Relaxed structures: Cu2InGaO4

In Cu2InGaO4, every Ga atom was replaced by Al or Sc. Each began in the structure of Cu2InGaO4, and the atoms and the lattice relaxed within its symmetry.

Cu2InGaO4 (R-3m), relaxed in HSE06:
{"group": "R-3m", "cell": {"a": 3.144, "c": 69.251}, "sites": [["Cu", "3a", 0, 0, 0], ["Cu", "3b", 0, 0, 0.5], ["Cu", "6c", 0, 0, 0.2527], ["Ga", "6c", 0, 0, 0.3737], ["In", "6c", 0, 0, 0.1237], ["O", "6c", 0, 0, 0.0267], ["O", "6c", 0, 0, 0.226], ["O", "6c", 0, 0, 0.2793], ["O", "6c", 0, 0, 0.4734]]}

Cu2InGaO4 (R-3m), relaxed in PBEsol:
{"group": "R-3m", "cell": {"a": 3.135, "c": 69.09}, "sites": [["Cu", "3a", 0, 0, 0], ["Cu", "3b", 0, 0, 0.5], ["Cu", "6c", 0, 0, 0.2528], ["Ga", "6c", 0, 0, 0.3736], ["In", "6c", 0, 0, 0.1236], ["O", "6c", 0, 0, 0.0265], ["O", "6c", 0, 0, 0.2263], ["O", "6c", 0, 0, 0.2793], ["O", "6c", 0, 0, 0.4736]]}

Cu2InGaO4 (R-3m), relaxed in r2SCAN:
{"group": "R-3m", "cell": {"a": 3.132, "c": 69.29}, "sites": [["Cu", "3a", 0, 0, 0], ["Cu", "3b", 0, 0, 0.5], ["Cu", "6c", 0, 0, 0.2472], ["Ga", "6c", 0, 0, 0.1264], ["In", "6c", 0, 0, 0.3764], ["O", "6c", 0, 0, 0.0265], ["O", "6c", 0, 0, 0.2207], ["O", "6c", 0, 0, 0.2738], ["O", "6c", 0, 0, 0.4734]]}

Cu2InGaO4 (R-3m), relaxed in r2SCAN+D3(BJ)-ATM:
{"group": "R-3m", "cell": {"a": 3.122, "c": 69.232}, "sites": [["Cu", "3a", 0, 0, 0], ["Cu", "3b", 0, 0, 0.5], ["Cu", "6c", 0, 0, 0.2472], ["Ga", "6c", 0, 0, 0.1264], ["In", "6c", 0, 0, 0.3764], ["O", "6c", 0, 0, 0.0265], ["O", "6c", 0, 0, 0.2207], ["O", "6c", 0, 0, 0.2737], ["O", "6c", 0, 0, 0.4735]]}

Cu2InGaO4 (R-3m), relaxed in CAM-B3LYP:
{"group": "R-3m", "cell": {"a": 3.151, "c": 69.117}, "sites": [["Cu", "3a", 0, 0, 0], ["Cu", "3b", 0, 0, 0.5], ["Cu", "6c", 0, 0, 0.2474], ["Ga", "6c", 0, 0, 0.1263], ["In", "6c", 0, 0, 0.3763], ["O", "6c", 0, 0, 0.0267], ["O", "6c", 0, 0, 0.2207], ["O", "6c", 0, 0, 0.2741], ["O", "6c", 0, 0, 0.4733]]}

Cu2AlInO4 (R-3m), relaxed in HSE06:
{"group": "R-3m", "cell": {"a": 3.078, "c": 69.19}, "sites": [["Al", "6c", 0, 0, 0.3731], ["Cu", "3a", 0, 0, 0], ["Cu", "3b", 0, 0, 0.5], ["Cu", "6c", 0, 0, 0.2537], ["In", "6c", 0, 0, 0.1231], ["O", "6c", 0, 0, 0.0268], ["O", "6c", 0, 0, 0.227], ["O", "6c", 0, 0, 0.2805], ["O", "6c", 0, 0, 0.4733]]}

Cu2AlInO4 (R-3m), relaxed in PBEsol:
{"group": "R-3m", "cell": {"a": 3.068, "c": 69.066}, "sites": [["Al", "6c", 0, 0, 0.127], ["Cu", "3a", 0, 0, 0], ["Cu", "3b", 0, 0, 0.5], ["Cu", "6c", 0, 0, 0.2461], ["In", "6c", 0, 0, 0.377], ["O", "6c", 0, 0, 0.0265], ["O", "6c", 0, 0, 0.2194], ["O", "6c", 0, 0, 0.2726], ["O", "6c", 0, 0, 0.4734]]}

Cu2AlInO4 (R-3m), relaxed in r2SCAN:
{"group": "R-3m", "cell": {"a": 3.067, "c": 69.268}, "sites": [["Al", "6c", 0, 0, 0.3731], ["Cu", "3a", 0, 0, 0], ["Cu", "3b", 0, 0, 0.5], ["Cu", "6c", 0, 0, 0.2539], ["In", "6c", 0, 0, 0.1231], ["O", "6c", 0, 0, 0.0267], ["O", "6c", 0, 0, 0.2273], ["O", "6c", 0, 0, 0.2805], ["O", "6c", 0, 0, 0.4734]]}

Cu2AlInO4 (R-3m), relaxed in r2SCAN+D3(BJ)-ATM:
{"group": "R-3m", "cell": {"a": 3.056, "c": 69.208}, "sites": [["Al", "6c", 0, 0, 0.3731], ["Cu", "3a", 0, 0, 0], ["Cu", "3b", 0, 0, 0.5], ["Cu", "6c", 0, 0, 0.2539], ["In", "6c", 0, 0, 0.1231], ["O", "6c", 0, 0, 0.0267], ["O", "6c", 0, 0, 0.2273], ["O", "6c", 0, 0, 0.2805], ["O", "6c", 0, 0, 0.4735]]}

Cu2AlInO4 (R-3m), relaxed in CAM-B3LYP:
{"group": "R-3m", "cell": {"a": 3.088, "c": 69.051}, "sites": [["Al", "6c", 0, 0, 0.3732], ["Cu", "3a", 0, 0, 0], ["Cu", "3b", 0, 0, 0.5], ["Cu", "6c", 0, 0, 0.2536], ["In", "6c", 0, 0, 0.1232], ["O", "6c", 0, 0, 0.0268], ["O", "6c", 0, 0, 0.2269], ["O", "6c", 0, 0, 0.2804], ["O", "6c", 0, 0, 0.4733]]}

Cu2ScInO4 (R-3m), relaxed in HSE06:
{"group": "R-3m", "cell": {"a": 3.265, "c": 68.847}, "sites": [["Cu", "3a", 0, 0, 0], ["Cu", "3b", 0, 0, 0.5], ["Cu", "6c", 0, 0, 0.2487], ["In", "6c", 0, 0, 0.3757], ["O", "6c", 0, 0, 0.0267], ["O", "6c", 0, 0, 0.2221], ["O", "6c", 0, 0, 0.2754], ["O", "6c", 0, 0, 0.4734], ["Sc", "6c", 0, 0, 0.1257]]}

Cu2ScInO4 (R-3m), relaxed in PBEsol:
{"group": "R-3m", "cell": {"a": 3.253, "c": 68.464}, "sites": [["Cu", "3a", 0, 0, 0], ["Cu", "3b", 0, 0, 0.5], ["Cu", "6c", 0, 0, 0.2483], ["In", "6c", 0, 0, 0.3758], ["O", "6c", 0, 0, 0.0266], ["O", "6c", 0, 0, 0.2219], ["O", "6c", 0, 0, 0.275], ["O", "6c", 0, 0, 0.4736], ["Sc", "6c", 0, 0, 0.1258]]}

Cu2ScInO4 (R-3m), relaxed in r2SCAN:
{"group": "R-3m", "cell": {"a": 3.26, "c": 68.758}, "sites": [["Cu", "3a", 0, 0, 0], ["Cu", "3b", 0, 0, 0.5], ["Cu", "6c", 0, 0, 0.2486], ["In", "6c", 0, 0, 0.3757], ["O", "6c", 0, 0, 0.0266], ["O", "6c", 0, 0, 0.2222], ["O", "6c", 0, 0, 0.2752], ["O", "6c", 0, 0, 0.4735], ["Sc", "6c", 0, 0, 0.1257]]}

Cu2ScInO4 (R-3m), relaxed in r2SCAN+D3(BJ)-ATM:
{"group": "R-3m", "cell": {"a": 3.249, "c": 68.693}, "sites": [["Cu", "3a", 0, 0, 0], ["Cu", "3b", 0, 0, 0.5], ["Cu", "6c", 0, 0, 0.2486], ["In", "6c", 0, 0, 0.3757], ["O", "6c", 0, 0, 0.0266], ["O", "6c", 0, 0, 0.2222], ["O", "6c", 0, 0, 0.2752], ["O", "6c", 0, 0, 0.4736], ["Sc", "6c", 0, 0, 0.1257]]}

Cu2ScInO4 (R-3m), relaxed in CAM-B3LYP:
{"group": "R-3m", "cell": {"a": 3.273, "c": 68.814}, "sites": [["Cu", "3a", 0, 0, 0], ["Cu", "3b", 0, 0, 0.5], ["Cu", "6c", 0, 0, 0.2488], ["In", "6c", 0, 0, 0.3756], ["O", "6c", 0, 0, 0.0267], ["O", "6c", 0, 0, 0.2222], ["O", "6c", 0, 0, 0.2755], ["O", "6c", 0, 0, 0.4734], ["Sc", "6c", 0, 0, 0.1256]]}

Cu2AlInO4 (R-3m), held on the lattice of Cu2InGaO4, relaxed in HSE06:
{"group": "R-3m", "cell": {"a": 3.144, "c": 69.252}, "sites": [["Al", "6c", 0, 0, 0.3732], ["Cu", "3a", 0, 0, 0], ["Cu", "3b", 0, 0, 0.5], ["Cu", "6c", 0, 0, 0.2536], ["In", "6c", 0, 0, 0.1232], ["O", "6c", 0, 0, 0.0269], ["O", "6c", 0, 0, 0.2267], ["O", "6c", 0, 0, 0.2805], ["O", "6c", 0, 0, 0.4731]]}

Cu2AlInO4 (R-3m), held on the lattice of Cu2InGaO4, relaxed in PBEsol:
{"group": "R-3m", "cell": {"a": 3.135, "c": 69.091}, "sites": [["Al", "6c", 0, 0, 0.1269], ["Cu", "3a", 0, 0, 0], ["Cu", "3b", 0, 0, 0.5], ["Cu", "6c", 0, 0, 0.2462], ["In", "6c", 0, 0, 0.3769], ["O", "6c", 0, 0, 0.0267], ["O", "6c", 0, 0, 0.2195], ["O", "6c", 0, 0, 0.2729], ["O", "6c", 0, 0, 0.4732]]}

Cu2AlInO4 (R-3m), held on the lattice of Cu2InGaO4, relaxed in r2SCAN:
{"group": "R-3m", "cell": {"a": 3.132, "c": 69.291}, "sites": [["Al", "6c", 0, 0, 0.3732], ["Cu", "3a", 0, 0, 0], ["Cu", "3b", 0, 0, 0.5], ["Cu", "6c", 0, 0, 0.2537], ["In", "6c", 0, 0, 0.1232], ["O", "6c", 0, 0, 0.0269], ["O", "6c", 0, 0, 0.2269], ["O", "6c", 0, 0, 0.2805], ["O", "6c", 0, 0, 0.4733]]}

Cu2AlInO4 (R-3m), held on the lattice of Cu2InGaO4, relaxed in r2SCAN+D3(BJ)-ATM:
{"group": "R-3m", "cell": {"a": 3.122, "c": 69.228}, "sites": [["Al", "6c", 0, 0, 0.3732], ["Cu", "3a", 0, 0, 0], ["Cu", "3b", 0, 0, 0.5], ["Cu", "6c", 0, 0, 0.2537], ["In", "6c", 0, 0, 0.1232], ["O", "6c", 0, 0, 0.0268], ["O", "6c", 0, 0, 0.227], ["O", "6c", 0, 0, 0.2805], ["O", "6c", 0, 0, 0.4733]]}

Cu2AlInO4 (R-3m), held on the lattice of Cu2InGaO4, relaxed in CAM-B3LYP:
{"group": "R-3m", "cell": {"a": 3.151, "c": 69.117}, "sites": [["Al", "6c", 0, 0, 0.3733], ["Cu", "3a", 0, 0, 0], ["Cu", "3b", 0, 0, 0.5], ["Cu", "6c", 0, 0, 0.2535], ["In", "6c", 0, 0, 0.1233], ["O", "6c", 0, 0, 0.027], ["O", "6c", 0, 0, 0.2266], ["O", "6c", 0, 0, 0.2804], ["O", "6c", 0, 0, 0.4731]]}
